Crystal record: HgZnSi2Bi4 (I-4)

HgZnSi2Bi4 was built from HgZnSn2Sb4 (I-4) by replacing Sb by Bi, then replacing Sn by Si.

How was it computed?
The geometry is from r2SCAN (500 eV cutoff) under symmetry constraints. Values from PBEsol and the machine-learned potential SevenNet-l3i5 follow a separate relaxation.

Computing times, on virtual CPUs of a shared Intel Xeon server
Method | k-points | One run
r2SCAN | 7×7×7 | 2.7 min on 2 CPUs
PBEsol | 7×7×7 | 2 min on 1 CPU
r2SCAN+SOC | 7×7×7 | 5.9 min on 4 CPUs
HSE06 | 6×6×6 | 2.7 min on 8 CPUs
HSE12s | 6×6×6 | 3.1 min on 8 CPUs
SevenNet-l3i5 | n/a | under 1 s on 1 CPU
One run is the wall time to compute the 8-atom cell from scratch, at fixed geometry with those k-points, plus any analysis of its bands, orbitals and charges, which differs between methods.

The density of states is a broadened average over interpolated bands, and can be 20% or more from the value at the Fermi level itself.

Where are the atoms?
The crystal is tetragonal (I-4). Its primitive cell in fractional coordinates:
a, b, c = 7.721, 7.721, 7.721 Å; α, β, γ = 130.8°, 130.8°, 72.12°
Zn 0.25 0.75 0.5
Si 0.5 0.5 0
Si 0.75 0.25 0.5
Bi 0.8657 0.3889 0.9964
Bi 0.6111 0.6075 0.4769
Bi 0.3925 0.8694 0.0036
Bi 0.1306 0.1343 0.5231
Hg 0 0 0

What does the calculation predict?
Property | r2SCAN | PBEsol | SevenNet-l3i5
Formation energy (eV/atom) | 0.241 | 0.264 | 0.261
Volume per atom (Å³) | 32.24 | 31.72 | 34.05
Bulk modulus (GPa) | n/a | 44 | 37
Density of states at E_F (states/eV per atom) | 0.05 | 0.09 | n/a
Shear modulus (GPa) | n/a | 17 | 9
Debye temperature from elasticity (K) | n/a | 158 | 116
Highest phonon at Γ (cm⁻¹) | 300 | 297 | 272

It has no band gap in r2SCAN.

What is known of its stability?
At 0 K, r2SCAN finds no imaginary vibration at the zone centre. In r2SCAN it is unstable against its elements.